Relaxed structures: Mg2Si

In Mg2Si, every Si atom was replaced by Ge or Sn. Each began in the structure of Mg2Si, and the atoms and the lattice relaxed within its symmetry.

Mg2Ge (Fm-3m), held on the lattice of Mg2Si, relaxed in LAK (VASP):
{"group": "Fm-3m", "cell": {"a": 6.314}, "sites": [["Ge", "4a", 0, 0, 0], ["Mg", "8c", 0.25, 0.25, 0.25]]}
